Crystal record: Rb2TiCl5 (P4/mmm)

This crystal was derived from Rb2TiF5 (P4/mmm) by replacing F by Cl.

Method
VASP relaxed the cell in r2SCAN, with PBE PAW potentials (Cl, Ti_sv, Rb_sv), a 520 eV cutoff, Gaussian smearing of 0.1 eV. A copy was also relaxed with PBEsol (GPAW) and the machine-learned potential SevenNet-l3i5.

Computing times, on virtual CPUs of a shared Intel Xeon server
Method | k-points | One run
r2SCAN (VASP) | 5×5×8 | not given
r2SCAN (GPAW) | 5×5×8 | 4.7 min on 8 CPUs
PBEsol (GPAW) | 5×5×8 | 3.6 min on 4 CPUs
SevenNet-l3i5 | n/a | under 1 s on 1 CPU
PBEsol+DMFT (w2dynamics) | 8×6×6 | not given
One run is the wall time to compute the 8-atom cell from scratch, at fixed geometry with those k-points, plus any analysis of its bands, orbitals and charges, which differs between methods. DMFT's k-points and times are for primitive cells, which can have fewer atoms, and one run covers its bands and all the iterations of its loop.

r2SCAN tends to overstate a metal's moments. r2SCAN often misses the gap of magnetic compounds like this one. The density of states is a broadened average over interpolated bands, and can be 20% or more from the value at the Fermi level itself. The spins were started parallel, and another order may lie lower.

Properties
Property | r2SCAN | PBEsol | SevenNet-l3i5
Formation energy (eV/atom) | −2.107 | −1.885 | −1.842
Spin moment per atom (μB) | 0.12 | 0.12 | n/a
Volume per atom (Å³) | 31.00 | 29.75 | 32.63
Bulk modulus (GPa) | n/a | n/a | 11
Density of states at E_F (states/eV per atom) | 0.30 | 0.31 | n/a

It has no band gap in r2SCAN, and the states at the Fermi level are mainly Ti d. The hybrid HSE06 in the program VASP has no result, as it failed a test of convergence. Dynamical mean-field theory (PBEsol+DMFT in w2dynamics; U = 4.6 eV and J = 0.57 eV on Ti d; a static U of 4 eV on Cl p) describes the paramagnet at 600 K. Such results depend on U and J, and a gap is typically 0.6 eV off. The paramagnet is an insulator, whose states are 87% Ti d just below the gap and 90% just above. It has a gap of about 0.6 eV and unscreened d moments of up to 1.0 μB.

Stability
At 0 K, SevenNet-l3i5 finds it unstable, with imaginary vibration in a supercell of 64 atoms (down to 40i cm⁻¹).

Structure
The crystal is tetragonal (P4/mmm). Its primitive cell in extended XYZ format, in Å:
8
Lattice="7.1825 0 0 0 7.1825 0 0 0 4.8068" pbc="T T T"
Cl 0 0 2.403
Cl 1.708 1.708 0
Cl 5.474 5.474 0
Cl 5.474 1.708 0
Cl 1.708 5.474 0
Ti 0 0 0
Rb 0 3.591 2.403
Rb 3.591 0 2.403